Relaxed structures: GeSb2SeTe3

In a sheet of GeSb2SeTe3, every Sb atom was replaced by Sc or Bi. Each began in the structure of GeSb2SeTe3, and the atoms and the in-plane lattice relaxed within its symmetry.

A sheet of GeSc2SeTe3, relaxed in PBEsol (VASP):
7
Lattice="-3.9803 0 0 1.9902 -3.4471 0 0 0 23.6117" pbc="T T F"
Te 0 0 6.179
Ge -1.99 -1.149 7.691
Se 0 -2.298 10.246
Sc 0 0 11.535
Te -1.99 -1.149 13.447
Sc 0 -2.298 15.363
Te 0 0 16.958

A sheet of GeBi2SeTe3, relaxed in PBEsol (VASP):
7
Lattice="-4.2102 0 0 2.1051 -3.6461 0 0 0 24.2902" pbc="T T F"
Te 0 0 6.746
Ge -2.105 -1.215 8.155
Se 0 -2.431 10.079
Bi 0 0 11.614
Te -2.105 -1.215 13.704
Bi 0 -2.431 15.814
Te 0 0 17.604
